Relaxed structures: Sc5Ni

Hydrostatic pressure was applied to Sc5Ni. The atoms and the lattice relaxed at each pressure.

Sc5Ni (C2/m), relaxed in PBEsol (VASP):
{"group": "C2/m", "cell": {"a": 10.916, "b": 3.281, "c": 7.492, "beta": 111.56}, "sites": [["Ni", "2c", 0, 0, 0.5], ["Sc", "2a", 0, 0, 0], ["Sc", "4i", 0.1345, 0.5, 0.3693], ["Sc", "4i", 0.1682, 0.5, 0.7938]]}

Sc5Ni (C2/m), relaxed in LDA (SIESTA):
{"group": "C2/m", "cell": {"a": 10.654, "b": 3.239, "c": 7.277, "beta": 110.91}, "sites": [["Ni", "2c", 0, 0, 0.5], ["Sc", "2a", 0, 0, 0], ["Sc", "4i", 0.1356, 0.5, 0.3692], ["Sc", "4i", 0.1677, 0.5, 0.7966]]}

Sc5Ni (C2/m), at 2 GPa, relaxed in r2SCAN (VASP):
{"group": "C2/m", "cell": {"a": 10.999, "b": 3.294, "c": 7.555, "beta": 111.91}, "sites": [["Ni", "2c", 0, 0, 0.5], ["Sc", "2a", 0, 0, 0], ["Sc", "4i", 0.1342, 0.5, 0.3701], ["Sc", "4i", 0.168, 0.5, 0.7917]]}

Sc5Ni (C2/m), at 2 GPa, relaxed in PBEsol (VASP):
{"group": "C2/m", "cell": {"a": 10.798, "b": 3.259, "c": 7.395, "beta": 111.44}, "sites": [["Ni", "2c", 0, 0, 0.5], ["Sc", "2a", 0, 0, 0], ["Sc", "4i", 0.1355, 0.5, 0.3683], ["Sc", "4i", 0.1683, 0.5, 0.7954]]}

Sc5Ni (C2/m), at 2 GPa, relaxed in LDA (SIESTA):
{"group": "C2/m", "cell": {"a": 10.554, "b": 3.221, "c": 7.19, "beta": 110.79}, "sites": [["Ni", "2c", 0, 0, 0.5], ["Sc", "2a", 0, 0, 0], ["Sc", "4i", 0.1365, 0.5, 0.3681], ["Sc", "4i", 0.1677, 0.5, 0.798]]}

Sc5Ni (C2/m), at 4 GPa, relaxed in r2SCAN (VASP):
{"group": "C2/m", "cell": {"a": 10.897, "b": 3.274, "c": 7.457, "beta": 111.82}, "sites": [["Ni", "2c", 0, 0, 0.5], ["Sc", "2a", 0, 0, 0], ["Sc", "4i", 0.135, 0.5, 0.3691], ["Sc", "4i", 0.168, 0.5, 0.7932]]}

Sc5Ni (C2/m), at 4 GPa, relaxed in PBEsol (VASP):
{"group": "C2/m", "cell": {"a": 10.691, "b": 3.239, "c": 7.31, "beta": 111.33}, "sites": [["Ni", "2c", 0, 0, 0.5], ["Sc", "2a", 0, 0, 0], ["Sc", "4i", 0.1363, 0.5, 0.3674], ["Sc", "4i", 0.1683, 0.5, 0.7968]]}

Sc5Ni (C2/m), at 4 GPa, relaxed in LDA (SIESTA):
{"group": "C2/m", "cell": {"a": 10.463, "b": 3.203, "c": 7.116, "beta": 110.71}, "sites": [["Ni", "2c", 0, 0, 0.5], ["Sc", "2a", 0, 0, 0], ["Sc", "4i", 0.1373, 0.5, 0.3672], ["Sc", "4i", 0.1677, 0.5, 0.7992]]}

Sc5Ni (C2/m), at 8 GPa, relaxed in r2SCAN (VASP):
{"group": "C2/m", "cell": {"a": 10.714, "b": 3.239, "c": 7.283, "beta": 111.6}, "sites": [["Ni", "2c", 0, 0, 0.5], ["Sc", "2a", 0, 0, 0], ["Sc", "4i", 0.1367, 0.5, 0.3672], ["Sc", "4i", 0.1676, 0.5, 0.7957]]}

Sc5Ni (C2/m), at 8 GPa, relaxed in PBEsol (VASP):
{"group": "C2/m", "cell": {"a": 10.506, "b": 3.203, "c": 7.164, "beta": 111.16}, "sites": [["Ni", "2c", 0, 0, 0.5], ["Sc", "2a", 0, 0, 0], ["Sc", "4i", 0.1378, 0.5, 0.3659], ["Sc", "4i", 0.1682, 0.5, 0.799]]}

Sc5Ni (C2/m), at 8 GPa, relaxed in LDA (SIESTA):
{"group": "C2/m", "cell": {"a": 10.307, "b": 3.169, "c": 6.992, "beta": 110.61}, "sites": [["Ni", "2c", 0, 0, 0.5], ["Sc", "2a", 0, 0, 0], ["Sc", "4i", 0.1386, 0.5, 0.3658], ["Sc", "4i", 0.1677, 0.5, 0.8012]]}
